Relaxed structures: Sc5AsSe5

Films of Sc5AsSe5 were cut with (010) or (100) faces. Each has the bulk's composition, and bare surfaces. Indices refer to the conventional cell of the ordered crystal (C2/m). The in-plane lattice was held at the bulk's, and all atoms relaxed.

The (010) surface of Sc5AsSe5 (C2/m), 8.1 Å film, relaxed in r2SCAN:
33
Lattice="7.6749 -0.0022 0 -3.8291 11.5593 0 0 0 18.3827" pbc="T T F"
Se 3.838 0.001 6.087
As 0.001 0.002 6.342
Se -0.048 3.79 6.393
Se 3.887 3.783 6.388
Se -0.04 7.777 6.388
Se 3.895 7.771 6.393
Sc 1.89 1.917 6.616
Sc 5.769 1.861 6.606
Sc -1.914 5.781 6.638
Sc 1.957 9.644 6.616
Sc -1.922 9.699 6.606
Sc 0.001 0.002 9.191
Se 1.946 1.915 9.191
Se 5.733 1.907 9.191
Sc 0.019 3.922 9.191
Sc 3.814 3.919 9.191
As -1.914 5.781 9.191
Se 1.924 5.78 9.191
Sc 0.033 7.642 9.191
Sc 3.828 7.639 9.191
Se 1.902 9.646 9.191
Se -1.886 9.653 9.191
Sc -1.914 5.781 11.745
Sc 1.89 1.917 11.767
Sc 5.769 1.861 11.777
Sc 1.957 9.644 11.767
Sc -1.922 9.699 11.777
As 0.001 0.002 12.04
Se -0.048 3.79 11.99
Se 3.887 3.783 11.995
Se -0.04 7.777 11.995
Se 3.895 7.771 11.99
Se 3.838 0.001 12.296

The (010) surface of Sc5AsSe5 (C2/m), 8.1 Å film, relaxed in PBEsol:
33
Lattice="7.568 0.0009 0 -3.7712 11.3964 0 0 0 18.3827" pbc="T T F"
Se 3.785 0.002 6.137
As 0.001 0.002 6.364
Se -0.024 3.76 6.423
Se 3.814 3.76 6.412
Se -0.016 7.641 6.412
Se 3.822 7.64 6.423
Sc 1.872 1.889 6.641
Sc 5.689 1.856 6.633
Sc -1.891 9.545 6.633
Sc 1.926 9.511 6.641
Sc -1.885 5.7 6.658
Sc 0.001 0.002 9.191
Se 1.944 1.86 9.191
Se 5.635 1.866 9.191
Sc 0.023 3.843 9.191
Sc 3.763 3.858 9.191
As -1.885 5.7 9.191
Se 1.899 5.7 9.191
Sc 0.035 7.543 9.191
Sc 3.775 7.558 9.191
Se -1.836 9.535 9.191
Se 1.854 9.541 9.191
Sc 1.872 1.889 11.742
Sc -1.885 5.7 11.725
Sc 1.926 9.511 11.742
Sc 5.689 1.856 11.75
Sc -1.891 9.545 11.75
As 0.001 0.002 12.019
Se -0.024 3.76 11.96
Se 3.814 3.76 11.97
Se -0.016 7.641 11.97
Se 3.822 7.64 11.96
Se 3.785 0.002 12.246
